Relaxed structures: HfMoS3Te

Hydrostatic pressure was applied to HfMoS3Te. The atoms and the lattice relaxed at each pressure.

HfMoS3Te (P3m1), relaxed in rev-vdW-DF2 (CP2K):
{"group": "P3m1", "cell": {"a": 3.367, "c": 12.946}, "sites": [["Hf", "1c", "2/3", "1/3", 0.2779], ["Mo", "1b", "1/3", "2/3", 0.7401], ["S", "1b", "1/3", "2/3", 0.3956], ["S", "1c", "2/3", "1/3", 0.6233], ["S", "1c", "2/3", "1/3", 0.8568], ["Te", "1b", "1/3", "2/3", 0.1063]]}

HfMoS3Te (P3m1), at 3 GPa, relaxed in r2SCAN+D3(BJ) (our DFT code):
{"group": "P3m1", "cell": {"a": 3.322, "c": 12.562}, "sites": [["Hf", "1c", "2/3", "1/3", 0.2763], ["Mo", "1b", "1/3", "2/3", 0.7409], ["S", "1b", "1/3", "2/3", 0.3983], ["S", "1c", "2/3", "1/3", 0.6216], ["S", "1c", "2/3", "1/3", 0.8602], ["Te", "1b", "1/3", "2/3", 0.1027]]}

HfMoS3Te (P3m1), at 3 GPa, relaxed in rVV10 (our DFT code):
{"group": "P3m1", "cell": {"a": 3.362, "c": 12.677}, "sites": [["Hf", "1c", "2/3", "1/3", 0.2771], ["Mo", "1b", "1/3", "2/3", 0.7405], ["S", "1b", "1/3", "2/3", 0.3999], ["S", "1c", "2/3", "1/3", 0.6205], ["S", "1c", "2/3", "1/3", 0.8606], ["Te", "1b", "1/3", "2/3", 0.1013]]}

HfMoS3Te (P3m1), at 3 GPa, relaxed in HSE06+D3(BJ) (our DFT code):
{"group": "P3m1", "cell": {"a": 3.247, "c": 12.302}, "sites": [["Hf", "1c", "2/3", "1/3", 0.2765], ["Mo", "1b", "1/3", "2/3", 0.7413], ["S", "1b", "1/3", "2/3", 0.4034], ["S", "1c", "2/3", "1/3", 0.6192], ["S", "1c", "2/3", "1/3", 0.8633], ["Te", "1b", "1/3", "2/3", 0.0964]]}

HfMoS3Te (P3m1), at 4 GPa, relaxed in r2SCAN+D3(BJ) (our DFT code):
{"group": "P3m1", "cell": {"a": 3.309, "c": 12.469}, "sites": [["Hf", "1c", "2/3", "1/3", 0.2764], ["Mo", "1b", "1/3", "2/3", 0.7408], ["S", "1b", "1/3", "2/3", 0.3996], ["S", "1c", "2/3", "1/3", 0.6206], ["S", "1c", "2/3", "1/3", 0.8612], ["Te", "1b", "1/3", "2/3", 0.1014]]}

HfMoS3Te (P3m1), at 4 GPa, relaxed in rVV10 (our DFT code):
{"group": "P3m1", "cell": {"a": 3.348, "c": 12.592}, "sites": [["Hf", "1c", "2/3", "1/3", 0.2773], ["Mo", "1b", "1/3", "2/3", 0.7405], ["S", "1b", "1/3", "2/3", 0.4012], ["S", "1c", "2/3", "1/3", 0.6195], ["S", "1c", "2/3", "1/3", 0.8616], ["Te", "1b", "1/3", "2/3", 0.1001]]}

HfMoS3Te (P3m1), at 4 GPa, relaxed in HSE06+D3(BJ) (our DFT code):
{"group": "P3m1", "cell": {"a": 3.238, "c": 12.226}, "sites": [["Hf", "1c", "2/3", "1/3", 0.2765], ["Mo", "1b", "1/3", "2/3", 0.7412], ["S", "1b", "1/3", "2/3", 0.4043], ["S", "1c", "2/3", "1/3", 0.6183], ["S", "1c", "2/3", "1/3", 0.864], ["Te", "1b", "1/3", "2/3", 0.0955]]}

HfMoS3Te (P3m1), at 4 GPa, relaxed in rev-vdW-DF2 (CP2K):
{"group": "P3m1", "cell": {"a": 3.312, "c": 12.487}, "sites": [["Hf", "1c", "2/3", "1/3", 0.2787], ["Mo", "1b", "1/3", "2/3", 0.7399], ["S", "1b", "1/3", "2/3", 0.4019], ["S", "1c", "2/3", "1/3", 0.6183], ["S", "1c", "2/3", "1/3", 0.8614], ["Te", "1b", "1/3", "2/3", 0.0998]]}
